Au2AgSn3In2 (P-4m2)

Au2AgSn3In2 was modelled from AuAg2In (I-4m2) by replacing 75% of the Ag by Ni in an ordered pattern, then replacing Ni by Sn.

How was it computed?
Structure relaxed by PBEsol in our DFT code. Relaxed separately: the hybrid HSE06 (our DFT code), the machine-learned potential SevenNet-l3i5 and r2SCAN (our DFT code).

Computing times, on virtual CPUs of a shared AMD EPYC server
Method | k-points | One run
PBEsol (our DFT code) | 9×9×7 | 71 s on 1 CPU
r2SCAN (our DFT code) | 9×9×7 | 1.7 min on 1 CPU
HSE06 (our DFT code) | 7×7×6 | 86 s on 8 CPUs
SevenNet-l3i5 | n/a | under 1 s on 1 CPU
One run is the wall time to compute the 8-atom cell from scratch, at fixed geometry with those k-points, plus any analysis of its bands, orbitals and charges, which differs between methods.

The cell's proportions changed by 87% as it relaxed. A machine-learned potential finds that this structure, once disturbed, distorts and gains at least 61 meV per atom. HSE06 tends to make a metal's bands too wide and its moments too large, so a GGA is often nearer to measurement. The density of states is a broadened average over interpolated bands, and can be 20% or more from the value at the Fermi level itself.

Where are the atoms?
The crystal is tetragonal (P-4m2). Its primitive cell in fractional coordinates:
a, b, c = 4.559, 4.559, 8.406 Å; α, β, γ = 90°, 90°, 90°
Sn 0 0 0
Sn 0 0.5 0.2685
Sn 0.5 0 0.7315
Ag 0.5 0.5 0.5
In 0.5 0 0.2675
In 0 0.5 0.7325
Au 0.5 0.5 0
Au 0 0 0.5

What does the calculation predict?
Property | PBEsol | HSE06 | SevenNet-l3i5 | r2SCAN
Formation energy (eV/atom) | −0.013 | 0.049 | −0.002 | 0.083
Volume per atom (Å³) | 21.84 | 22.59 | 23.47 | 22.49
Density of states at E_F (states/eV per atom) | 0.41 | 0.37 | n/a | 0.39
Highest phonon at Γ (cm⁻¹) | 126 | n/a | 107 | 117

It has no band gap in PBEsol. It has none in HSE06 either. VdW-DF2 in the program VASP has no result, as its relaxation didn't settle in 14 steps.

What is known of its stability?
At 0 K, PBEsol finds a vibration that is very soft or unstable.